Trigonal Be3Cu5S6Se2 from first principles

This crystal was derived from Cd3Zn5S6Se2 (P3m1; itself made from ZnS by substitution) by replacing Zn by Hg, then replacing Cd by Be, then replacing Hg by Cu.

Method
r2SCAN: meta-GGA DFT, gave the structure
HSE06: hybrid DFT, relaxed for itself
PBEsol: plane-wave DFT, relaxed for itself

Computing times, on virtual CPUs of a shared AMD EPYC server
Method | k-points | One run
r2SCAN | 10×10×1 | 68 s on 1 CPU
PBEsol | 10×10×1 | 45 s on 1 CPU
HSE06 | 10×10×1 | 1.9 min on 6 CPUs
One run is the wall time to compute the 16-atom cell from scratch, at fixed geometry with those k-points, plus any analysis of its bands, orbitals and charges, which differs between methods.

The formation energy's elemental references include the S8 molecule. HSE06 tends to make a metal's bands too wide and its moments too large, so a GGA is often nearer to measurement. The density of states is a broadened average over interpolated bands, and can be 20% or more from the value at the Fermi level itself.

Properties
Property | Method and value
Formation energy (eV/atom) | r2SCAN gives −0.572, HSE06 gives −0.445, PBEsol gives −0.484
Volume per atom (Å³) | r2SCAN gives 16.83, HSE06 gives 16.85, PBEsol gives 16.44
Bulk modulus (GPa) | PBEsol gives 91
Density of states within 0.4 eV of E_F (states/eV per atom) | r2SCAN gives 0.48, HSE06 gives 0.37, PBEsol gives 0.47

It has no band gap in r2SCAN, and the states at the Fermi level are mainly S p and Cu d. It has none in HSE06 either.

Stability
At 0 K, r2SCAN finds no imaginary vibration at the zone centre.

Structure
The crystal is trigonal (P3m1). Its primitive cell in POSCAR format:
Be3Cu5S6Se2
1.0
3.5707 0 0
-1.7853 3.0923 0
0 0 24.3888
S Cu Se Be
6 5 2 3
Direct
0 0 0.5963
0.6667 0.3333 0.9601
0.6667 0.3333 0.3518
0.3333 0.6667 0.8333
0.3333 0.6667 0.4825
0 0 0.086
0.3333 0.6667 0.1189
0 0 0.9939
0.6667 0.3333 0.8678
0.6667 0.3333 0.2619
0.3333 0.6667 0.3888
0.3333 0.6667 0.2159
0.6667 0.3333 0.7149
0.3333 0.6667 0.7473
0 0 0.5088
0.6667 0.3333 0.6224